Relaxed structures: CuInO2

In CuInO2, every In atom was replaced by Al or Sc. Each began in the structure of CuInO2, and the atoms and the lattice relaxed within its symmetry.

CuInO2 (P4mm), unstable to distortion according to a learned potential, relaxed in PBEsol (Quantum ESPRESSO) (doubtful):
{"group": "P4mm", "cell": {"a": 3.923, "c": 3.105}, "sites": [["Cu", "1b", 0.5, 0.5, 0.8588], ["In", "1a", 0, 0, 0.3015], ["O", "2c", 0, 0.5, 0.9199]]}

CuAlO2 (P4mm), unstable to distortion according to a learned potential, relaxed in PBEsol (Quantum ESPRESSO) (doubtful):
{"group": "P4mm", "cell": {"a": 3.606, "c": 3.212}, "sites": [["Al", "1a", 0, 0, 0.1269], ["Cu", "1b", 0.5, 0.5, 0.6651], ["O", "2c", 0, 0.5, 0.104]]}

CuScO2 (P4/mmm), unstable to distortion according to a learned potential, relaxed in PBEsol (Quantum ESPRESSO) (doubtful):
{"group": "P4/mmm", "cell": {"a": 3.814, "c": 2.814}, "sites": [["Cu", "1d", 0.5, 0.5, 0.5], ["O", "2e", 0, 0.5, 0.5], ["Sc", "1a", 0, 0, 0]]}
